Relaxed structures: TiAu

In TiAu, one Au atom in 16 was replaced by Hf or Re. All runs used one cell of 32 atoms, in which the atoms and the lattice relaxed.

Hf substituting for Au in TiAu (P4/nmm), 1 in 16, relaxed in r2SCAN:
{"group": "I4mm", "cell": {"a": 9.461, "c": 12.137}, "sites": [["Au", "2a", 0, 0, 0.6916], ["Au", "4b", 0, 0.5, 0.1905], ["Au", "8c", 0.2477, 0.2477, 0.1958], ["Au", "8d", 0, 0.2468, 0.0566], ["Au", "8d", 0, 0.2486, 0.5537], ["Hf", "2a", 0, 0, 0.1993], ["Ti", "2a", 0, 0, 0.4387], ["Ti", "2a", 0, 0, 0.9364], ["Ti", "4b", 0, 0.5, 0.4435], ["Ti", "8c", 0.246, 0.246, 0.9446], ["Ti", "8d", 0, 0.249, 0.8056], ["Ti", "8d", 0, 0.2624, 0.3101]]}

Hf substituting for Au in TiAu (P4/nmm), 1 in 16, relaxed in PBEsol:
{"group": "I4mm", "cell": {"a": 9.398, "c": 12.003}, "sites": [["Au", "2a", 0, 0, 0.6913], ["Au", "4b", 0, 0.5, 0.1907], ["Au", "8c", 0.2478, 0.2478, 0.1954], ["Au", "8d", 0, 0.2482, 0.0563], ["Au", "8d", 0, 0.2489, 0.5545], ["Hf", "2a", 0, 0, 0.1983], ["Ti", "2a", 0, 0, 0.4394], ["Ti", "2a", 0, 0, 0.9365], ["Ti", "4b", 0, 0.5, 0.4426], ["Ti", "8c", 0.2467, 0.2467, 0.9442], ["Ti", "8d", 0, 0.2491, 0.806], ["Ti", "8d", 0, 0.261, 0.3105]]}

Hf substituting for Au in TiAu (P4/nmm), 1 in 16, relaxed in HSE06:
{"group": "I4mm", "cell": {"a": 9.382, "c": 12.266}, "sites": [["Au", "2a", 0, 0, 0.6917], ["Au", "4b", 0, 0.5, 0.1899], ["Au", "8c", 0.2483, 0.2483, 0.195], ["Au", "8d", 0, 0.2467, 0.0575], ["Au", "8d", 0, 0.2481, 0.5536], ["Hf", "2a", 0, 0, 0.2006], ["Ti", "2a", 0, 0, 0.437], ["Ti", "2a", 0, 0, 0.9359], ["Ti", "4b", 0, 0.5, 0.443], ["Ti", "8c", 0.2454, 0.2454, 0.9437], ["Ti", "8d", 0, 0.2488, 0.8068], ["Ti", "8d", 0, 0.2639, 0.3107]]}

Re substituting for Au in TiAu (P4/nmm), 1 in 16, relaxed in r2SCAN:
{"group": "I4mm", "cell": {"a": 9.464, "c": 12.037}, "sites": [["Au", "2a", 0, 0, 0.6918], ["Au", "4b", 0, 0.5, 0.19], ["Au", "8c", 0.2499, 0.2499, 0.6938], ["Au", "8d", 0, 0.2427, 0.0578], ["Au", "8d", 0, 0.249, 0.5517], ["Re", "2a", 0, 0, 0.2317], ["Ti", "2a", 0, 0, 0.4388], ["Ti", "2a", 0, 0, 0.9424], ["Ti", "4b", 0, 0.5, 0.444], ["Ti", "8c", 0.2451, 0.2451, 0.9441], ["Ti", "8d", 0, 0.249, 0.8054], ["Ti", "8d", 0, 0.2552, 0.3039]]}

Re substituting for Au in TiAu (P4/nmm), 1 in 16, relaxed in PBEsol:
{"group": "I4mm", "cell": {"a": 9.395, "c": 11.913}, "sites": [["Au", "2a", 0, 0, 0.6915], ["Au", "4b", 0, 0.5, 0.1905], ["Au", "8c", 0.2499, 0.2499, 0.6937], ["Au", "8d", 0, 0.2439, 0.0575], ["Au", "8d", 0, 0.2494, 0.5525], ["Re", "2a", 0, 0, 0.2273], ["Ti", "2a", 0, 0, 0.4392], ["Ti", "2a", 0, 0, 0.9428], ["Ti", "4b", 0, 0.5, 0.4431], ["Ti", "8c", 0.2459, 0.2459, 0.9436], ["Ti", "8d", 0, 0.2489, 0.806], ["Ti", "8d", 0, 0.2535, 0.3046]]}

Re substituting for Au in TiAu (P4/nmm), 1 in 16, relaxed in HSE06:
{"group": "I4mm", "cell": {"a": 9.396, "c": 12.132}, "sites": [["Au", "2a", 0, 0, 0.6912], ["Au", "4b", 0, 0.5, 0.1882], ["Au", "8c", 0.2498, 0.2498, 0.693], ["Au", "8d", 0, 0.2413, 0.0591], ["Au", "8d", 0, 0.2482, 0.5517], ["Re", "2a", 0, 0, 0.2361], ["Ti", "2a", 0, 0, 0.4382], ["Ti", "2a", 0, 0, 0.9404], ["Ti", "4b", 0, 0.5, 0.4436], ["Ti", "8c", 0.2437, 0.2437, 0.9435], ["Ti", "8d", 0, 0.249, 0.8062], ["Ti", "8d", 0, 0.2582, 0.3041]]}
